Relaxed structures: CoNi3B2

A uniaxial stress strained CoNi3B2 along [001]. Positive strain is tensile. Indices refer to the conventional cell of the ordered crystal (Fmm2). On the tetragonal axes of the simpler crystal in which Co and Ni aren't told apart, [001] is of the type <110>. The atoms and the rest of the lattice relaxed, so that the only stress is the imposed one.

CoNi3B2 (Fmm2), -2% uniaxial strain along [001], spin-polarized, relaxed in PBEsol (VASP):
{"group": "Fmm2", "cell": {"a": 4.21, "b": 6.996, "c": 6.826}, "sites": [["B", "8b", 0.25, 0.25, 0.2483], ["Co", "4a", 0, 0, 0.6712], ["Ni", "4a", 0, 0, 0.333], ["Ni", "8c", 0, 0.1681, 0.9996]]}

CoNi3B2 (Fmm2), -1% uniaxial strain along [001], spin-polarized, relaxed in PBEsol (VASP):
{"group": "Fmm2", "cell": {"a": 4.197, "b": 6.974, "c": 6.896}, "sites": [["B", "8b", 0.25, 0.25, 0.2482], ["Co", "4a", 0, 0, 0.6707], ["Ni", "4a", 0, 0, 0.3337], ["Ni", "8c", 0, 0.1682, 0.9996]]}

CoNi3B2 (Fmm2), +1% uniaxial strain along [001], spin-polarized, relaxed in PBEsol (VASP):
{"group": "Fmm2", "cell": {"a": 4.173, "b": 6.93, "c": 7.035}, "sites": [["B", "8b", 0.25, 0.25, 0.2519], ["Co", "4a", 0, 0, 0.3301], ["Ni", "4a", 0, 0, 0.6651], ["Ni", "8c", 0, 0.1684, 0.0005]]}

CoNi3B2 (Fmm2), +2% uniaxial strain along [001], spin-polarized, relaxed in PBEsol (VASP):
{"group": "Fmm2", "cell": {"a": 4.162, "b": 6.908, "c": 7.105}, "sites": [["B", "8b", 0.25, 0.25, 0.252], ["Co", "4a", 0, 0, 0.3305], ["Ni", "4a", 0, 0, 0.6645], ["Ni", "8c", 0, 0.1686, 0.0005]]}

CoNi3B2 (Fmm2), +2% uniaxial strain along [001], other dimensions held, spin-polarized, relaxed in PBEsol (VASP):
{"group": "Fmm2", "cell": {"a": 4.185, "b": 6.952, "c": 7.105}, "sites": [["B", "8b", 0.25, 0.25, 0.252], ["Co", "4a", 0, 0, 0.33], ["Ni", "4a", 0, 0, 0.665], ["Ni", "8c", 0, 0.1687, 0.0005]]}
